Computed properties of SbRuF6 (R-3)

This crystal was derived from BiRhF6 (R-3) by replacing Bi by Sb, then replacing Rh by Ru.

r2SCAN: meta-GGA DFT (our DFT code), gave the structure
HSE06: hybrid DFT (our DFT code), relaxed for itself
PBEsol: plane-wave DFT (our DFT code), relaxed for itself

Computing times, on virtual CPUs of a shared AMD EPYC server
Method | k-points | One run
r2SCAN (our DFT code) | 9×9×9 | 2.4 min on 1 CPU
PBEsol (our DFT code) | 9×9×9 | 1.8 min on 1 CPU
r2SCAN (our DFT code, second run) | 9×9×9 | 83 s on 1 CPU
HSE06 (our DFT code) | 9×9×9 | 63 s on 16 CPUs
HSE06 (VASP) | 5×5×5 | not given
One run is the wall time to compute the 8-atom cell from scratch, at fixed geometry with those k-points, plus any analysis of its bands, orbitals and charges, which differs between methods.

Spin-orbit coupling is left out of the properties listed below, though the crystal holds Sb. Bulk SbRuF6 was computed with parallel spins. At its relaxed geometry under PBEsol, the lower of two antiparallel starts ends within 15 meV per magnetic atom, so the true order is left open.

data_SbRuF6
_symmetry_space_group_name_H-M 'R-3'
_symmetry_Int_Tables_number 148
_cell_length_a 5.297
_cell_length_b 5.297
_cell_length_c 14.641
_cell_angle_alpha 90
_cell_angle_beta 90
_cell_angle_gamma 120
loop_
_atom_site_label
_atom_site_fract_x
_atom_site_fract_y
_atom_site_fract_z
F1 0.0211 0.3653 0.2466
Ru1 0 0 0.5
Sb1 0 0 0

Property | r2SCAN | HSE06 | PBEsol
Band gap (eV) | 0.61 | 2.52 | 0.00
Formation energy (eV/atom) | −2.057 | −2.039 | −1.839
Spin moment per atom (μB) | 0.12 | 0.12 | 0.12
Volume per atom (Å³) | 14.83 | 16.66 | 15.08

In r2SCAN the valence edge is mainly Ru d and F p; the conduction edge is mainly Ru d. PBEsol+DMFT in the program w2dynamics has no result, as its self-consistent loop didn't settle.

At 0 K, r2SCAN finds no imaginary vibration at the zone centre, though the machine-learned potential PET-OMat-S finds it unstable, with imaginary vibration in a supercell of 64 atoms (down to 89i cm⁻¹).